Relaxed structures: La6CoZn2

In La6CoZn2, one Zn atom in 6 was replaced by Cu or Cd. All runs used one cell of 27 atoms, in which the atoms and the lattice relaxed.

La6CoZn2 (P-62m), relaxed in r2SCAN:
{"group": "P-62m", "cell": {"a": 8.788, "c": 3.814}, "sites": [["Co", "1a", 0, 0, 0], ["La", "3f", 0, 0.4113, 0], ["La", "3g", 0, 0.7696, 0.5], ["Zn", "2d", "1/3", "2/3", 0.5]]}

La6CoZn2 (P-62m), relaxed in PBEsol:
{"group": "P-62m", "cell": {"a": 8.662, "c": 3.678}, "sites": [["Co", "1a", 0, 0, 0], ["La", "3f", 0, 0.5906, 0], ["La", "3g", 0, 0.2358, 0.5], ["Zn", "2d", "1/3", "2/3", 0.5]]}

La6CoZn2 (P-62m), relaxed in HSE06:
{"group": "P-62m", "cell": {"a": 8.898, "c": 3.808}, "sites": [["Co", "1a", 0, 0, 0], ["La", "3f", 0, 0.5878, 0], ["La", "3g", 0, 0.2279, 0.5], ["Zn", "2d", "1/3", "2/3", 0.5]]}

La6CoZn2 (P-62m), relaxed in HSEsol:
{"group": "P-62m", "cell": {"a": 8.776, "c": 3.717}, "sites": [["Co", "1a", 0, 0, 0], ["La", "3f", 0, 0.5883, 0], ["La", "3g", 0, 0.2301, 0.5], ["Zn", "2d", "1/3", "2/3", 0.5]]}

Cu substituting for Zn in La6CoZn2 (P-62m), 1 in 6, relaxed in r2SCAN:
{"group": "P-6", "cell": {"a": 8.752, "c": 11.434}, "sites": [["Co", "1f", "2/3", "1/3", 0.5], ["Co", "2i", "2/3", "1/3", 0.173], ["Cu", "1a", 0, 0, 0], ["La", "3j", 0.4439, 0.3388, 0], ["La", "3k", 0.0851, 0.3443, 0.5], ["La", "6l", 0.0733, 0.3197, 0.1601], ["La", "6l", 0.4332, 0.335, 0.3363], ["Zn", "1c", "1/3", "2/3", 0], ["Zn", "2g", 0, 0, 0.3502], ["Zn", "2h", "1/3", "2/3", 0.3133]]}

Cu substituting for Zn in La6CoZn2 (P-62m), 1 in 6, relaxed in PBEsol:
{"group": "P-6", "cell": {"a": 8.629, "c": 11.032}, "sites": [["Co", "1f", "2/3", "1/3", 0.5], ["Co", "2i", "2/3", "1/3", 0.1702], ["Cu", "1a", 0, 0, 0], ["La", "3j", 0.4371, 0.341, 0], ["La", "3k", 0.0854, 0.351, 0.5], ["La", "6l", 0.0702, 0.3163, 0.1628], ["La", "6l", 0.429, 0.3333, 0.3348], ["Zn", "1c", "1/3", "2/3", 0], ["Zn", "2g", 0, 0, 0.3604], ["Zn", "2h", "1/3", "2/3", 0.3052]]}

Cu substituting for Zn in La6CoZn2 (P-62m), 1 in 6, relaxed in HSE06:
{"group": "P-6", "cell": {"a": 8.871, "c": 11.408}, "sites": [["Co", "1f", "2/3", "1/3", 0.5], ["Co", "2i", "2/3", "1/3", 0.1711], ["Cu", "1a", 0, 0, 0], ["La", "3j", 0.446, 0.3405, 0], ["La", "3k", 0.0856, 0.3448, 0.5], ["La", "6l", 0.0744, 0.3196, 0.1619], ["La", "6l", 0.4364, 0.3348, 0.3363], ["Zn", "1c", "1/3", "2/3", 0], ["Zn", "2g", 0, 0, 0.3534], ["Zn", "2h", "1/3", "2/3", 0.313]]}

Cu substituting for Zn in La6CoZn2 (P-62m), 1 in 6, relaxed in HSEsol:
{"group": "P-6", "cell": {"a": 8.743, "c": 11.152}, "sites": [["Co", "1f", "2/3", "1/3", 0.5], ["Co", "2i", "2/3", "1/3", 0.1712], ["Cu", "1a", 0, 0, 0], ["La", "3j", 0.4438, 0.3404, 0], ["La", "3k", 0.0861, 0.3473, 0.5], ["La", "6l", 0.0733, 0.3189, 0.162], ["La", "6l", 0.4342, 0.3341, 0.3359], ["Zn", "1c", "1/3", "2/3", 0], ["Zn", "2g", 0, 0, 0.3569], ["Zn", "2h", "1/3", "2/3", 0.3085]]}

Cd substituting for Zn in La6CoZn2 (P-62m), 1 in 6, relaxed in r2SCAN:
{"group": "P-6", "cell": {"a": 8.834, "c": 11.437}, "sites": [["Cd", "1a", 0, 0, 0], ["Co", "1f", "2/3", "1/3", 0.5], ["Co", "2i", "2/3", "1/3", 0.1537], ["La", "3j", 0.4305, 0.3393, 0], ["La", "3k", 0.0703, 0.3248, 0.5], ["La", "6l", 0.0845, 0.3435, 0.1777], ["La", "6l", 0.4405, 0.3324, 0.3286], ["Zn", "1c", "1/3", "2/3", 0], ["Zn", "2g", 0, 0, 0.3248], ["Zn", "2h", "1/3", "2/3", 0.3525]]}

Cd substituting for Zn in La6CoZn2 (P-62m), 1 in 6, relaxed in PBEsol:
{"group": "P-6", "cell": {"a": 8.713, "c": 11.021}, "sites": [["Cd", "1a", 0, 0, 0], ["Co", "1f", "2/3", "1/3", 0.5], ["Co", "2i", "2/3", "1/3", 0.1654], ["La", "3j", 0.432, 0.3345, 0], ["La", "3k", 0.068, 0.3181, 0.5], ["La", "6l", 0.0819, 0.347, 0.1725], ["La", "6l", 0.4318, 0.3335, 0.3336], ["Zn", "1c", "1/3", "2/3", 0], ["Zn", "2g", 0, 0, 0.3133], ["Zn", "2h", "1/3", "2/3", 0.3589]]}

Cd substituting for Zn in La6CoZn2 (P-62m), 1 in 6, relaxed in HSE06:
{"group": "P-6", "cell": {"a": 8.939, "c": 11.424}, "sites": [["Cd", "1a", 0, 0, 0], ["Co", "1f", "2/3", "1/3", 0.5], ["Co", "2i", "2/3", "1/3", 0.16], ["La", "3j", 0.4356, 0.3362, 0], ["La", "3k", 0.0745, 0.3259, 0.5], ["La", "6l", 0.0835, 0.3429, 0.1743], ["La", "6l", 0.4411, 0.3325, 0.3305], ["Zn", "1c", "1/3", "2/3", 0], ["Zn", "2g", 0, 0, 0.3226], ["Zn", "2h", "1/3", "2/3", 0.3471]]}

Cd substituting for Zn in La6CoZn2 (P-62m), 1 in 6, relaxed in HSEsol:
{"group": "P-6", "cell": {"a": 8.815, "c": 11.162}, "sites": [["Cd", "1a", 0, 0, 0], ["Co", "1f", "2/3", "1/3", 0.5], ["Co", "2i", "2/3", "1/3", 0.1591], ["La", "3j", 0.4332, 0.3362, 0], ["La", "3k", 0.0724, 0.3236, 0.5], ["La", "6l", 0.0833, 0.3436, 0.1747], ["La", "6l", 0.4396, 0.333, 0.3308], ["Zn", "1c", "1/3", "2/3", 0], ["Zn", "2g", 0, 0, 0.3194], ["Zn", "2h", "1/3", "2/3", 0.3517]]}
